Relaxed structures: C18H14O2Se2

Biaxial strain was applied to C18H14O2Se2 in the (010) plane. Positive strain is tensile. The atoms and the rest of the lattice relaxed, so that the only stress is the imposed one.

C18H14O2Se2 (P-1), -1.5% biaxial strain in the (010) plane, relaxed in r2SCAN+D3(BJ):
{"group": "P-1", "cell": {"a": 3.805, "b": 10.097, "c": 10.628, "alpha": 113.7, "beta": 92.24, "gamma": 90.4}, "sites": [["C", "2i", 0.0223, 0.4245, 0.4738], ["C", "2i", 0.0494, 0.8226, 0.7051], ["C", "2i", 0.0831, 0.9098, 0.25], ["C", "2i", 0.0953, 0.6712, 0.6536], ["C", "2i", 0.0958, 0.0698, 0.8569], ["C", "2i", 0.1667, 0.9262, 0.8326], ["C", "2i", 0.1834, 0.6451, 0.1602], ["C", "2i", 0.2081, 0.782, 0.2592], ["C", "2i", 0.3402, 0.5316, 0.1905], ["H", "2i", 0.0563, 0.6207, 0.0601], ["H", "2i", 0.1625, 0.3833, 0.5412], ["H", "2i", 0.1745, 0.1609, 0.9515], ["H", "2i", 0.2357, 0.6333, 0.7234], ["H", "2i", 0.3078, 0.8943, 0.906], ["H", "2i", 0.3433, 0.7957, 0.356], ["H", "2i", 0.4573, 0.5688, 0.297], ["O", "2i", 0.3537, 0.4037, 0.1122], ["Se", "2i", 0.1714, 0.0881, 0.3993]]}

C18H14O2Se2 (P-1), -1.5% biaxial strain in the (010) plane, relaxed in rVV10:
{"group": "P-1", "cell": {"a": 3.814, "b": 10.163, "c": 10.559, "alpha": 113.66, "beta": 92.84, "gamma": 90.57}, "sites": [["C", "2i", 0.0208, 0.4246, 0.4735], ["C", "2i", 0.0555, 0.8227, 0.707], ["C", "2i", 0.0804, 0.9092, 0.2485], ["C", "2i", 0.1, 0.6717, 0.6558], ["C", "2i", 0.1011, 0.0706, 0.8601], ["C", "2i", 0.1735, 0.9274, 0.8359], ["C", "2i", 0.1877, 0.6453, 0.1588], ["C", "2i", 0.2071, 0.7825, 0.259], ["C", "2i", 0.3434, 0.533, 0.1913], ["H", "2i", 0.0634, 0.6202, 0.0562], ["H", "2i", 0.1628, 0.3836, 0.5422], ["H", "2i", 0.181, 0.1619, 0.9562], ["H", "2i", 0.2421, 0.6346, 0.7273], ["H", "2i", 0.3157, 0.8966, 0.9114], ["H", "2i", 0.3394, 0.7971, 0.3584], ["H", "2i", 0.4579, 0.5706, 0.3002], ["O", "2i", 0.3591, 0.4044, 0.1123], ["Se", "2i", 0.1697, 0.0891, 0.4016]]}

C18H14O2Se2 (P-1), -0.75% biaxial strain in the (010) plane, relaxed in r2SCAN+D3(BJ):
{"group": "P-1", "cell": {"a": 3.834, "b": 10.066, "c": 10.709, "alpha": 113.62, "beta": 92.23, "gamma": 90.59}, "sites": [["C", "2i", 0.0227, 0.4244, 0.4739], ["C", "2i", 0.0452, 0.823, 0.7045], ["C", "2i", 0.0857, 0.9087, 0.2504], ["C", "2i", 0.0907, 0.0706, 0.8557], ["C", "2i", 0.0913, 0.6713, 0.653], ["C", "2i", 0.1608, 0.9265, 0.8313], ["C", "2i", 0.1854, 0.6435, 0.1603], ["C", "2i", 0.208, 0.7802, 0.2594], ["C", "2i", 0.3383, 0.529, 0.1898], ["H", "2i", 0.0629, 0.6199, 0.0605], ["H", "2i", 0.1602, 0.383, 0.5411], ["H", "2i", 0.1691, 0.1616, 0.9497], ["H", "2i", 0.2293, 0.6331, 0.7224], ["H", "2i", 0.3004, 0.8942, 0.904], ["H", "2i", 0.3388, 0.7933, 0.3558], ["H", "2i", 0.4514, 0.5651, 0.2959], ["O", "2i", 0.3524, 0.4012, 0.1113], ["Se", "2i", 0.1734, 0.0871, 0.3989]]}

C18H14O2Se2 (P-1), -0.75% biaxial strain in the (010) plane, relaxed in rVV10:
{"group": "P-1", "cell": {"a": 3.842, "b": 10.138, "c": 10.639, "alpha": 113.67, "beta": 92.83, "gamma": 91.24}, "sites": [["C", "2i", 0.0213, 0.4246, 0.4734], ["C", "2i", 0.0535, 0.8233, 0.7067], ["C", "2i", 0.0819, 0.9085, 0.2486], ["C", "2i", 0.0974, 0.0718, 0.8595], ["C", "2i", 0.0983, 0.6722, 0.6554], ["C", "2i", 0.1696, 0.9286, 0.8353], ["C", "2i", 0.19, 0.6446, 0.1589], ["C", "2i", 0.2074, 0.7819, 0.259], ["C", "2i", 0.3435, 0.5323, 0.191], ["H", "2i", 0.0691, 0.6195, 0.0566], ["H", "2i", 0.163, 0.3839, 0.5415], ["H", "2i", 0.1765, 0.1635, 0.9553], ["H", "2i", 0.2399, 0.6351, 0.7263], ["H", "2i", 0.3103, 0.8982, 0.9104], ["H", "2i", 0.3367, 0.7969, 0.3582], ["H", "2i", 0.4558, 0.5699, 0.2995], ["O", "2i", 0.3592, 0.4036, 0.112], ["Se", "2i", 0.1696, 0.089, 0.4012]]}

C18H14O2Se2 (P-1), +0.75% biaxial strain in the (010) plane, relaxed in r2SCAN+D3(BJ):
{"group": "P-1", "cell": {"a": 3.889, "b": 10.02, "c": 10.87, "alpha": 113.62, "beta": 92.21, "gamma": 91.85}, "sites": [["C", "2i", 0.0238, 0.4244, 0.4739], ["C", "2i", 0.0392, 0.824, 0.7037], ["C", "2i", 0.0816, 0.0726, 0.8543], ["C", "2i", 0.0864, 0.6722, 0.6521], ["C", "2i", 0.0909, 0.9074, 0.2508], ["C", "2i", 0.1513, 0.9285, 0.8296], ["C", "2i", 0.1911, 0.6422, 0.1605], ["C", "2i", 0.2106, 0.7791, 0.2594], ["C", "2i", 0.3387, 0.5273, 0.1889], ["H", "2i", 0.0745, 0.6188, 0.0614], ["H", "2i", 0.1585, 0.1644, 0.9476], ["H", "2i", 0.1597, 0.3838, 0.5403], ["H", "2i", 0.2226, 0.6343, 0.7204], ["H", "2i", 0.2881, 0.8969, 0.9016], ["H", "2i", 0.3359, 0.7924, 0.3552], ["H", "2i", 0.4481, 0.5631, 0.294], ["O", "2i", 0.3519, 0.3995, 0.1103], ["Se", "2i", 0.1756, 0.0869, 0.3985]]}

C18H14O2Se2 (P-1), +0.75% biaxial strain in the (010) plane, relaxed in rVV10:
{"group": "P-1", "cell": {"a": 3.898, "b": 10.082, "c": 10.799, "alpha": 113.74, "beta": 92.81, "gamma": 92.52}, "sites": [["C", "2i", 0.0222, 0.4244, 0.4733], ["C", "2i", 0.0476, 0.8249, 0.7061], ["C", "2i", 0.0871, 0.0749, 0.8583], ["C", "2i", 0.0875, 0.9065, 0.249], ["C", "2i", 0.0935, 0.6734, 0.6547], ["C", "2i", 0.1592, 0.9315, 0.8339], ["C", "2i", 0.1984, 0.6425, 0.159], ["C", "2i", 0.2103, 0.78, 0.2591], ["C", "2i", 0.3463, 0.5299, 0.1901], ["H", "2i", 0.0866, 0.6175, 0.0569], ["H", "2i", 0.1617, 0.3846, 0.5407], ["H", "2i", 0.1644, 0.1676, 0.9535], ["H", "2i", 0.2326, 0.6369, 0.7245], ["H", "2i", 0.2968, 0.902, 0.9085], ["H", "2i", 0.3319, 0.7952, 0.358], ["H", "2i", 0.4527, 0.5672, 0.2979], ["O", "2i", 0.3631, 0.4011, 0.1108], ["Se", "2i", 0.171, 0.0885, 0.4009]]}

C18H14O2Se2 (P-1), +1.5% biaxial strain in the (010) plane, relaxed in r2SCAN+D3(BJ):
{"group": "P-1", "cell": {"a": 3.918, "b": 9.998, "c": 10.951, "alpha": 113.63, "beta": 92.21, "gamma": 92.43}, "sites": [["C", "2i", 0.0246, 0.4244, 0.474], ["C", "2i", 0.0354, 0.8245, 0.7033], ["C", "2i", 0.0762, 0.0737, 0.8535], ["C", "2i", 0.0834, 0.6726, 0.6516], ["C", "2i", 0.0944, 0.9068, 0.2511], ["C", "2i", 0.1457, 0.9294, 0.8287], ["C", "2i", 0.1941, 0.6415, 0.1606], ["C", "2i", 0.2126, 0.7785, 0.2594], ["C", "2i", 0.3387, 0.5263, 0.1885], ["H", "2i", 0.0802, 0.6182, 0.0619], ["H", "2i", 0.1524, 0.1657, 0.9464], ["H", "2i", 0.1595, 0.3843, 0.54], ["H", "2i", 0.2186, 0.6351, 0.7194], ["H", "2i", 0.2813, 0.8982, 0.9003], ["H", "2i", 0.3352, 0.7918, 0.3548], ["H", "2i", 0.4463, 0.5618, 0.2931], ["O", "2i", 0.3512, 0.3986, 0.1099], ["Se", "2i", 0.1776, 0.0868, 0.3983]]}

C18H14O2Se2 (P-1), +1.5% biaxial strain in the (010) plane, relaxed in rVV10:
{"group": "P-1", "cell": {"a": 3.928, "b": 10.052, "c": 10.879, "alpha": 113.84, "beta": 92.81, "gamma": 93.03}, "sites": [["C", "2i", 0.0234, 0.4243, 0.4734], ["C", "2i", 0.0415, 0.8262, 0.7057], ["C", "2i", 0.0789, 0.0772, 0.8575], ["C", "2i", 0.0888, 0.6744, 0.6543], ["C", "2i", 0.0933, 0.9049, 0.2495], ["C", "2i", 0.151, 0.9336, 0.8331], ["C", "2i", 0.2048, 0.6406, 0.1593], ["C", "2i", 0.2138, 0.7782, 0.2596], ["C", "2i", 0.3488, 0.5274, 0.19], ["H", "2i", 0.0987, 0.6159, 0.0573], ["H", "2i", 0.1557, 0.1705, 0.9522], ["H", "2i", 0.1616, 0.3853, 0.5408], ["H", "2i", 0.2269, 0.6385, 0.7239], ["H", "2i", 0.2873, 0.9047, 0.9074], ["H", "2i", 0.3307, 0.7933, 0.3584], ["H", "2i", 0.4505, 0.5642, 0.2976], ["O", "2i", 0.3671, 0.3987, 0.1103], ["Se", "2i", 0.1751, 0.0879, 0.4009]]}

C18H14O2Se2 (P-1), +1.5% biaxial strain in the (010) plane, other dimensions held, relaxed in r2SCAN+D3(BJ):
{"group": "P-1", "cell": {"a": 3.92, "b": 10.053, "c": 10.952, "alpha": 113.89, "beta": 92.24, "gamma": 92.2}, "sites": [["C", "2i", 0.0244, 0.4246, 0.4741], ["C", "2i", 0.0366, 0.8243, 0.7029], ["C", "2i", 0.0771, 0.073, 0.8534], ["C", "2i", 0.0842, 0.6728, 0.6514], ["C", "2i", 0.0938, 0.9079, 0.2513], ["C", "2i", 0.1468, 0.9293, 0.8285], ["C", "2i", 0.1925, 0.6431, 0.1609], ["C", "2i", 0.2126, 0.7801, 0.2595], ["C", "2i", 0.3378, 0.5286, 0.189], ["H", "2i", 0.0763, 0.6191, 0.0623], ["H", "2i", 0.153, 0.165, 0.9465], ["H", "2i", 0.1596, 0.3851, 0.5404], ["H", "2i", 0.2196, 0.6358, 0.7194], ["H", "2i", 0.2823, 0.8985, 0.9003], ["H", "2i", 0.337, 0.7939, 0.3549], ["H", "2i", 0.4479, 0.5647, 0.2934], ["O", "2i", 0.3484, 0.4009, 0.1105], ["Se", "2i", 0.1766, 0.0877, 0.3987]]}

C18H14O2Se2 (P-1), +1.5% biaxial strain in the (010) plane, other dimensions held, relaxed in rVV10:
{"group": "P-1", "cell": {"a": 3.929, "b": 10.127, "c": 10.88, "alpha": 113.97, "beta": 92.83, "gamma": 92.1}, "sites": [["C", "2i", 0.0229, 0.4246, 0.4737], ["C", "2i", 0.0452, 0.8247, 0.7047], ["C", "2i", 0.0834, 0.0741, 0.8565], ["C", "2i", 0.0902, 0.907, 0.2498], ["C", "2i", 0.0916, 0.6735, 0.6534], ["C", "2i", 0.1556, 0.9309, 0.8318], ["C", "2i", 0.196, 0.643, 0.1599], ["C", "2i", 0.212, 0.7805, 0.2593], ["C", "2i", 0.3429, 0.53, 0.19], ["H", "2i", 0.0805, 0.618, 0.0591], ["H", "2i", 0.1597, 0.1663, 0.9513], ["H", "2i", 0.1625, 0.3854, 0.5407], ["H", "2i", 0.2304, 0.6372, 0.7227], ["H", "2i", 0.2923, 0.9014, 0.9057], ["H", "2i", 0.336, 0.7957, 0.357], ["H", "2i", 0.453, 0.5671, 0.2965], ["O", "2i", 0.3554, 0.4013, 0.111], ["Se", "2i", 0.173, 0.0885, 0.401]]}
